Tetragonal Ce2CuS4 from first principles

This crystal was built from La2CuS4 (I4/mmm; itself made from La2NiO4 by substitution) by replacing La by Gd, then replacing Gd by Ce.

Method
VASP relaxed the cell in PBEsol, with PBE PAW potentials (S, Cu, Ce), a 500 eV cutoff, Gaussian smearing of 0.1 eV. A copy was also relaxed with the machine-learned potential MACE-MPA-0.

Computing times, on virtual CPUs of a shared server
Method | k-points | One run
PBEsol (VASP) | 8×8×8 | 2.8 min on 8 CPUs
MACE-MPA-0 | n/a | under 1 s on 1 CPU
One run is the wall time to compute the 7-atom cell from scratch, at fixed geometry with those k-points, plus any analysis of its bands, orbitals and charges, which differs between methods.

A machine-learned potential finds that this structure, once disturbed, distorts and gains at least 47 meV per atom. The density of states is a broadened average over interpolated bands, and can be 20% or more from the value at the Fermi level itself. The formation energy's elemental references include the S8 molecule. PBEsol: The 4f electrons are frozen in the core as in Lu3+, so there are no 4f levels or moments; without U the 4f levels lie too near the Fermi level. The spins were started parallel, and another order may lie lower.

Structure
The crystal is tetragonal (I4/mmm). Its primitive cell in POSCAR format:
Ce2CuS4
1.0
-4.367 0 0
0 4.367 0
2.1835 -2.1835 -7.3681
S Cu Ce
4 1 2
Direct
0.8171 0.8171 0.6341
0.1829 0.1829 0.3659
0.5 0 0
0 0.5 0
0 0 0
0.6318 0.6318 0.2637
0.3682 0.3682 0.7363

Properties
Property | Method and value
Formation energy (eV/atom) | PBEsol gives −1.424, MACE-MPA-0 gives −1.398
Spin moment per atom (μB) | PBEsol gives 0.22
Volume per atom (Å³) | PBEsol gives 20.07, MACE-MPA-0 gives 20.84
Bulk modulus (GPa) | MACE-MPA-0 gives 71
Density of states at E_F (states/eV per atom) | PBEsol gives 1.84

It has no band gap in PBEsol, and the states at the Fermi level are mainly Ce f.

Stability
At 0 K, MACE-MPA-0 finds it unstable, with imaginary vibration at the zone centre (down to 121i cm⁻¹).